Relaxed structures: BiTaS2Se2

Sheets with different numbers of (100) layers were taken from layered BiTaS2Se2, stacked as in the bulk. Indices refer to the conventional cell of the ordered crystal (Cm). Each sheet stands free in vacuum, and its atoms and in-plane lattice relaxed.

A sheet of BiTaS2Se2 (Cm), 1 layer, relaxed in PBE+D3(BJ) (GPAW):
6
Lattice="6.6699 0 0 0 3.5287 0 0 0 16.5579" pbc="T T F"
Se 5.728 1.764 6.487
S 1.932 0 6.694
Ta 0.072 0 8.144
Bi 3.404 1.764 8.353
S 5.883 1.764 9.705
Se 1.88 0 10.065

A sheet of BiTaS2Se2 (Cm), 2 layers, relaxed in PBE+D3(BJ) (GPAW):
12
Lattice="6.6542 0 0 0 3.5578 0 0 0 22.606" pbc="T T F"
Se 5.663 1.779 6.45
S 1.919 0 6.683
Ta 0.047 0 8.064
Bi 3.38 1.779 8.399
S 5.889 1.779 9.649
Se 1.877 0 10.039
Se 0.018 0 12.564
S 2.938 1.779 12.765
Ta 1.063 1.779 14.157
Bi 4.356 0 14.52
S 0.239 0 15.752
Se 2.841 1.779 16.144
